Orthorhombic TaAlSn from first principles

TaAlSn was derived from TaSn2 (I4/mcm) by replacing 50% of the Sn by Al in an ordered pattern.

Method
Structure relaxed by r2SCAN in our DFT code. Relaxed separately: the hybrid HSE06 (our DFT code) and PBEsol (our DFT code).

Computing times, on virtual CPUs of a shared AMD EPYC server
Method | k-points | One run
r2SCAN (our DFT code) | 9×9×9 | 62 s on 1 CPU
r2SCAN (VASP) | 9×9×9 | not given
PBEsol (our DFT code) | 9×9×9 | 42 s on 1 CPU
r2SCAN+SOC (our DFT code) | 9×9×9 | 2.1 min on 2 CPUs
r2SCAN-L (VASP) | 9×9×9 | not given
HSE06 (our DFT code) | 7×7×7 | 57 s on 4 CPUs
RPA@r2SCAN (VASP) | n/a | not given
One run is the wall time to compute the 6-atom cell from scratch, at fixed geometry with those k-points, plus any analysis of its bands, orbitals and charges, which differs between methods. The RPA's time for a cell covers about twenty starts of its program, on the primitive cell and several k-meshes, which count as one run.

An atom moved by 0.9 Å as the cell relaxed, so its bonds may not be those that it was built with. HSE06 tends to make a metal's bands too wide and its moments too large, so a GGA is often nearer to measurement. The density of states is a broadened average over interpolated bands, and can be 20% or more from the value at the Fermi level itself.

Structure
data_TaAlSn
_symmetry_space_group_name_H-M 'Imma'
_symmetry_Int_Tables_number 74
_cell_length_a 5.727
_cell_length_b 7.008
_cell_length_c 6.752
_cell_angle_alpha 90
_cell_angle_beta 90
_cell_angle_gamma 90
loop_
_atom_site_label
_atom_site_fract_x
_atom_site_fract_y
_atom_site_fract_z
Sn1 0 0 0.5
Al1 0 0 0
Ta1 0.25 0.25 0.75

Properties
Property | r2SCAN | HSE06 | PBEsol
Formation energy (eV/atom) | 0.065 | 0.025 | 0.066
Volume per atom (Å³) | 22.58 | 22.49 | 22.25
Bulk modulus (GPa) | n/a | 101 | 102
Density of states within 0.4 eV of E_F (states/eV per atom) | 0.41 | 0.37 | 0.44
Shear modulus (GPa) | n/a | 53 | 49
Debye temperature from elasticity (K) | n/a | 301 | 290

It has no band gap in r2SCAN, and the states at the Fermi level are mainly Ta d. It has none in HSE06 either.

Stability
At 0 K, r2SCAN finds no imaginary vibration at the zone centre, though PBEsol finds it unstable, with imaginary vibration at the zone centre (down to 28i cm⁻¹). In r2SCAN it is unstable against its elements. The RPA's numerical error is about 5 meV per atom in a crystal with a clear gap and 15 in one without, or at times three times that, so it doesn't resolve smaller differences. In RPA@r2SCAN (VASP), at the r2SCAN geometry, this crystal's formation energy from the elements is 0.031 eV/atom.